Crystal record: TaRh3Zn2 (P4/mmm)

This crystal was modelled from TaCu3Zn2 (P4/mmm) by replacing Cu by Rh.

We optimised the atoms and lattice with plane-wave r2SCAN, keeping the symmetry. For comparison we relaxed it with the hybrid HSE06 and PBEsol.

Computing times, on virtual CPUs of a shared AMD EPYC server
Method | k-points | One run
r2SCAN | 12×12×4 | 27 s on 1 CPU
PBEsol | 12×12×4 | 36 s on 1 CPU
r2SCAN+SOC | 12×12×4 | 74 s on 1 CPU
HSE06 | 11×11×4 | 32 s on 6 CPUs
One run is the wall time to compute the 6-atom cell from scratch, at fixed geometry with those k-points, plus any analysis of its bands, orbitals and charges, which differs between methods.

The cell's proportions changed by 27% as it relaxed.

The crystal is tetragonal (P4/mmm). Its primitive cell in extended XYZ format, in Å:
6
Lattice="3.1363 0 0 0 3.1363 0 0 0 8.7338" pbc="T T T"
Rh 1.568 1.568 4.367
Rh 1.568 1.568 1.464
Rh 1.568 1.568 7.269
Zn 0 0 3.008
Zn 0 0 5.726
Ta 0 0 0

Formation energy (eV/atom): r2SCAN gives −0.562, HSE06 gives −0.704, PBEsol gives −0.499
Volume per atom (Å³): r2SCAN gives 14.32, HSE06 gives 14.37, PBEsol gives 14.11
Bulk modulus (GPa): PBEsol gives 207
Shear modulus (GPa): PBEsol gives 70
Debye temperature from elasticity (K): PBEsol gives 332
Highest TO phonon at Γ (cm⁻¹): PBEsol gives 219

It has no band gap in r2SCAN. It has none in HSE06 either. The machine-learned potential SevenNet-0 has no result, as it relaxes the parent to another structure.

At 0 K, PBEsol finds no imaginary vibration at the zone centre.